Relaxed structures: GaNbO4

Films of GaNbO4 with (001) faces were cut to different thicknesses. Each has the bulk's composition, and bare surfaces. The in-plane lattice was held at the bulk's, and all atoms relaxed.

The (001) surface of GaNbO4 (C2/m), 6.3 Å film, relaxed in PBEsol (Quantum ESPRESSO):
12
Lattice="6.5462 -0.0024 0 -1.0969 3.6298 0 0 0 17.6084" pbc="T T F"
O 4.557 3.365 6.472
O 2.801 0.854 6.595
O 0.705 2.201 6.685
Ga 2.771 2.826 6.874
Nb 0.794 0.247 7.059
O 0.679 0.213 8.839
O 2.815 2.839 8.769
Nb 2.701 2.804 10.549
Ga 0.723 0.226 10.735
O 2.789 0.851 10.923
O 0.694 2.198 11.013
O 4.387 3.314 11.137

The (001) surface of GaNbO4 (C2/m), 12.6 Å film, relaxed in PBEsol (Quantum ESPRESSO):
24
Lattice="6.5462 -0.0024 0 -1.0969 3.6298 0 0 0 23.8994" pbc="T T F"
O 4.56 3.366 6.46
O 2.781 0.848 6.563
O 0.695 2.198 6.722
Ga 2.765 2.824 6.844
Nb 0.784 0.244 7.082
O 2.842 2.847 8.728
O 0.657 0.206 8.867
Nb 2.698 2.804 10.514
O 2.781 0.848 10.692
Ga 0.773 0.241 10.772
O 0.673 2.192 11.027
O 4.41 3.321 11.103
O 2.583 2.769 12.796
O 0.871 0.271 12.872
Ga 0.771 2.221 13.127
O 5.31 1.612 13.207
Nb 4.295 3.286 13.385
O 0.887 2.256 15.032
O 4.152 3.243 15.172
Nb 0.761 2.218 16.818
Ga 4.228 3.266 17.056
O 0.849 0.264 17.178
O 5.309 1.612 17.337
O 2.433 2.723 17.439

The (001) surface of GaNbO4 (C2/m), 18.9 Å film, relaxed in PBEsol (Quantum ESPRESSO):
36
Lattice="6.5462 -0.0024 0 -1.0969 3.6298 0 0 0 30.1903" pbc="T T F"
O 4.574 3.37 6.454
O 2.795 0.852 6.559
O 0.708 2.202 6.718
Ga 2.779 2.828 6.839
Nb 0.797 0.248 7.077
O 2.853 2.85 8.723
O 0.666 0.209 8.862
Nb 2.706 2.806 10.51
O 2.786 0.849 10.688
Ga 0.776 0.242 10.766
O 0.678 2.193 11.022
O 4.415 3.322 11.101
O 2.59 2.771 12.791
O 0.866 0.269 12.863
Ga 0.774 2.222 13.112
O 5.306 1.611 13.217
Nb 4.295 3.286 13.395
O 0.9 2.26 15.005
O 4.143 3.24 15.186
Nb 0.748 2.214 16.795
O 0.834 0.26 16.974
Ga 4.269 3.278 17.078
O 5.274 1.601 17.327
O 2.453 2.729 17.4
O 0.628 2.178 19.09
O 4.365 3.307 19.168
Ga 5.364 1.629 19.425
O 3.354 1.021 19.503
Nb 2.337 2.695 19.681
O 5.474 1.662 21.328
O 2.19 2.65 21.467
Nb 5.343 1.622 23.114
Ga 2.264 2.672 23.351
O 4.335 3.298 23.473
O 3.345 1.018 23.631
O 0.469 2.13 23.736
